Relaxed structures: IrNi2Zn4

In IrNi2Zn4, one Ir atom in 4 was replaced by Mn or Ru. All runs used one cell of 28 atoms, in which the atoms and the lattice relaxed.

IrNi2Zn4 (I4/mmm), relaxed in r2SCAN (VASP):
{"group": "I4/mmm", "cell": {"a": 5.631, "c": 6.109}, "sites": [["Ir", "2a", 0, 0, 0], ["Ni", "4c", 0, 0.5, 0], ["Zn", "8f", 0.25, 0.25, 0.25]]}

IrNi2Zn4 (I4/mmm), relaxed in PBEsol (VASP):
{"group": "I4/mmm", "cell": {"a": 5.587, "c": 6.138}, "sites": [["Ir", "2a", 0, 0, 0], ["Ni", "4c", 0, 0.5, 0], ["Zn", "8f", 0.25, 0.25, 0.25]]}

IrNi2Zn4 (I4/mmm), relaxed in BEEF-vdW (VASP):
{"group": "I4/mmm", "cell": {"a": 5.717, "c": 6.261}, "sites": [["Ir", "2a", 0, 0, 0], ["Ni", "4c", 0, 0.5, 0], ["Zn", "8f", 0.25, 0.25, 0.25]]}

Mn substituting for Ir in IrNi2Zn4 (I4/mmm), 1 in 4, spin-polarized, relaxed in r2SCAN (VASP):
{"group": "I4/mmm", "cell": {"a": 7.952, "c": 12.238}, "sites": [["Ir", "2b", 0, 0, 0.5], ["Ir", "4d", 0, 0.5, 0.25], ["Mn", "2a", 0, 0, 0], ["Ni", "8f", 0.25, 0.25, 0.25], ["Ni", "8h", 0.2438, 0.2438, 0], ["Zn", "16n", 0, 0.2489, 0.1266], ["Zn", "16n", 0, 0.2518, 0.377]]}

Mn substituting for Ir in IrNi2Zn4 (I4/mmm), 1 in 4, spin-polarized, relaxed in PBEsol (VASP):
{"group": "I4/mmm", "cell": {"a": 7.886, "c": 12.226}, "sites": [["Ir", "2b", 0, 0, 0.5], ["Ir", "4d", 0, 0.5, 0.25], ["Mn", "2a", 0, 0, 0], ["Ni", "8f", 0.25, 0.25, 0.25], ["Ni", "8h", 0.2441, 0.2441, 0], ["Zn", "16n", 0, 0.2457, 0.1264], ["Zn", "16n", 0, 0.2523, 0.3772]]}

Mn substituting for Ir in IrNi2Zn4 (I4/mmm), 1 in 4, spin-polarized, relaxed in BEEF-vdW (VASP):
{"group": "I4/mmm", "cell": {"a": 8.071, "c": 12.508}, "sites": [["Ir", "2b", 0, 0, 0.5], ["Ir", "4d", 0, 0.5, 0.25], ["Mn", "2a", 0, 0, 0], ["Ni", "8f", 0.25, 0.25, 0.25], ["Ni", "8h", 0.2433, 0.2433, 0], ["Zn", "16n", 0, 0.2471, 0.1269], ["Zn", "16n", 0, 0.2521, 0.3773]]}

Ru substituting for Ir in IrNi2Zn4 (I4/mmm), 1 in 4, relaxed in r2SCAN (VASP):
{"group": "I4/mmm", "cell": {"a": 8.055, "c": 11.905}, "sites": [["Ir", "2b", 0, 0, 0.5], ["Ir", "4d", 0, 0.5, 0.25], ["Ni", "8f", 0.25, 0.25, 0.25], ["Ni", "8h", 0.2494, 0.2494, 0.5], ["Ru", "2a", 0, 0, 0], ["Zn", "16n", 0, 0.2489, 0.1243], ["Zn", "16n", 0, 0.2501, 0.3751]]}

Ru substituting for Ir in IrNi2Zn4 (I4/mmm), 1 in 4, relaxed in PBEsol (VASP):
{"group": "I4/mmm", "cell": {"a": 7.98, "c": 12.001}, "sites": [["Ir", "2b", 0, 0, 0.5], ["Ir", "4d", 0, 0.5, 0.25], ["Ni", "8f", 0.25, 0.25, 0.25], ["Ni", "8h", 0.2497, 0.2497, 0.5], ["Ru", "2a", 0, 0, 0], ["Zn", "16n", 0, 0.2488, 0.1244], ["Zn", "16n", 0, 0.25, 0.375]]}

Ru substituting for Ir in IrNi2Zn4 (I4/mmm), 1 in 4, relaxed in BEEF-vdW (VASP):
{"group": "I4/mmm", "cell": {"a": 8.159, "c": 12.27}, "sites": [["Ir", "2b", 0, 0, 0.5], ["Ir", "4d", 0, 0.5, 0.25], ["Ni", "8f", 0.25, 0.25, 0.25], ["Ni", "8h", 0.2495, 0.2495, 0.5], ["Ru", "2a", 0, 0, 0], ["Zn", "16n", 0, 0.2487, 0.1244], ["Zn", "16n", 0, 0.25, 0.375]]}
